Computed properties of Zr2TiGe6 (C222)

Zr2TiGe6 was derived from Zr2MoGe6 (C222) by replacing Mo by Ti.

Structure relaxed by r2SCAN in our DFT code. Relaxed separately: the hybrid HSE06 (our DFT code), PBEsol (our DFT code) and the machine-learned potential PET-OMat-S.

Computing times, on virtual CPUs of a shared AMD EPYC server
Method | k-points | One run
r2SCAN (our DFT code) | 8×8×5 | 92 s on 1 CPU
PBEsol (our DFT code) | 8×8×5 | 65 s on 1 CPU
r2SCAN+SOC (our DFT code) | 8×8×5 | 2.5 min on 2 CPUs
HSE06 (our DFT code) | 8×8×5 | 94 s on 8 CPUs
HSEsol (our DFT code) | 8×8×5 | 68 s on 8 CPUs
PET-OMat-S | n/a | under 1 s on 1 CPU
One run is the wall time to compute the 9-atom cell from scratch, at fixed geometry with those k-points, plus any analysis of its bands, orbitals and charges, which differs between methods.

HSE06 tends to make a metal's bands too wide and its moments too large, so a GGA is often nearer to measurement. The density of states is a broadened average over interpolated bands, and can be 20% or more from the value at the Fermi level itself.

data_Zr2TiGe6
_symmetry_space_group_name_H-M 'C222'
_symmetry_Int_Tables_number 21
_cell_length_a 5.071
_cell_length_b 8.84
_cell_length_c 6.981
_cell_angle_alpha 90
_cell_angle_beta 90
_cell_angle_gamma 90
loop_
_atom_site_label
_atom_site_fract_x
_atom_site_fract_y
_atom_site_fract_z
Ge1 0 0.3348 0
Ge2 0.2521 0.0802 0.3262
Zr1 0.25 0.25 0.665
Ti1 0 0 0

At 0 K, PBEsol finds no imaginary vibration at the zone centre.

Property | Method and value
Formation energy (eV/atom) | r2SCAN gives −0.456, HSE06 gives −0.499, PBEsol gives −0.573, PET-OMat-S gives −0.480
Volume per atom (Å³) | r2SCAN gives 17.39, HSE06 gives 17.21, PBEsol gives 16.98, PET-OMat-S gives 17.74
Bulk modulus (GPa) | r2SCAN gives 121, PBEsol gives 125, PET-OMat-S gives 107
Density of states at E_F (states/eV per atom) | r2SCAN gives 0.41, HSE06 gives 0.35, PBEsol gives 0.44
Shear modulus (GPa) | r2SCAN gives 92, PBEsol gives 92, PET-OMat-S gives 66
Debye temperature from elasticity (K) | r2SCAN gives 457, PBEsol gives 455, PET-OMat-S gives 391

It has no band gap in r2SCAN, and the states at the Fermi level are mainly Zr d, Ge p and Ti d. It has none in HSE06 or HSEsol either. Local-orbital BLYP in the program SIESTA disagrees on the formation energy, giving −0.246 eV/atom.